Relaxed structures: Pt2Si

Films of Pt2Si with (10-10) faces were cut to different thicknesses. Each has the bulk's composition, and bare surfaces. The in-plane lattice was held at the bulk's, and all atoms relaxed.

The (10-10) surface of Pt2Si (P-62m), 5.6 Å film, relaxed in r2SCAN:
9
Lattice="6.475 0 0 0 3.6107 0 0 0 17.2924" pbc="T T F"
Pt 4.931 1.805 6.631
Si 6.428 0 6.791
Pt 2.274 0 7.119
Pt 4.653 0 8.646
Pt 0.642 1.805 8.646
Si 3.051 1.805 8.646
Pt 2.274 0 10.174
Si 6.428 0 10.502
Pt 4.931 1.805 10.661

The (10-10) surface of Pt2Si (P-62m), 11.2 Å film, relaxed in r2SCAN:
18
Lattice="6.475 0 0 0 3.6107 0 0 0 22.9094" pbc="T T F"
Pt 4.87 1.805 6.678
Si 0.034 0 6.787
Pt 2.523 0 7.053
Pt 0.722 1.805 8.291
Si 3.212 1.805 8.51
Pt 4.99 0 8.851
Pt 2.182 0 10.044
Si 6.383 0 10.683
Pt 4.223 1.805 10.898
Pt 0.986 1.805 12.011
Si 3.145 0 12.226
Pt 5.419 0 12.866
Pt 1.753 0 14.058
Si 6.449 1.805 14.399
Pt 3.959 1.805 14.618
Pt 5.76 0 15.856
Si 3.271 0 16.122
Pt 1.632 1.805 16.231

The (10-10) surface of Pt2Si (P-62m), 16.9 Å film, relaxed in r2SCAN:
27
Lattice="6.475 0 0 0 3.6107 0 0 0 28.5264" pbc="T T F"
Pt 4.972 1.805 6.694
Si 0.122 0 6.813
Pt 2.587 0 7.094
Pt 0.795 1.805 8.37
Si 3.274 1.805 8.549
Pt 5.026 0 8.824
Pt 2.228 0 10.127
Si 6.434 0 10.63
Pt 4.256 1.805 10.872
Pt 1.092 1.805 12.074
Si 3.12 0 12.36
Pt 5.467 0 12.759
Pt 1.678 0 14.263
Pt 3.861 1.805 14.263
Si 6.367 1.805 14.263
Pt 5.467 0 15.767
Si 3.12 0 16.167
Pt 1.092 1.805 16.452
Pt 4.256 1.805 17.655
Si 6.434 0 17.896
Pt 2.228 0 18.4
Pt 5.026 0 19.703
Si 3.274 1.805 19.977
Pt 0.795 1.805 20.157
Pt 2.587 0 21.433
Si 0.122 0 21.714
Pt 4.972 1.805 21.833

The (10-10) surface of Pt2Si (P-62m), 22.5 Å film, relaxed in r2SCAN:
36
Lattice="6.475 0 0 0 3.6107 0 0 0 34.1434" pbc="T T F"
Pt 4.922 1.805 6.628
Si 0.086 0 6.737
Pt 2.574 0 7.011
Pt 0.768 1.805 8.248
Si 3.257 1.805 8.473
Pt 5.028 0 8.791
Pt 2.212 0 10.007
Si 6.412 0 10.627
Pt 4.248 1.805 10.843
Pt 1.041 1.805 11.963
Si 3.161 0 12.207
Pt 5.453 0 12.806
Pt 1.745 0 14.048
Si 6.423 1.805 14.277
Pt 3.946 1.805 14.481
Pt 5.624 0 15.902
Si 3.214 0 16.042
Pt 1.397 1.805 16.235
Pt 4.634 1.805 17.908
Si 6.452 0 18.101
Pt 2.387 0 18.241
Pt 0.709 1.805 19.662
Si 3.186 1.805 19.867
Pt 4.983 0 20.095
Pt 2.216 0 21.338
Si 6.398 0 21.936
Pt 4.279 1.805 22.18
Pt 1.01 1.805 23.3
Si 3.175 0 23.517
Pt 5.45 0 24.137
Pt 1.791 0 25.352
Si 0.02 1.805 25.67
Pt 4.006 1.805 25.895
Pt 5.811 0 27.133
Si 3.324 0 27.406
Pt 1.684 1.805 27.515
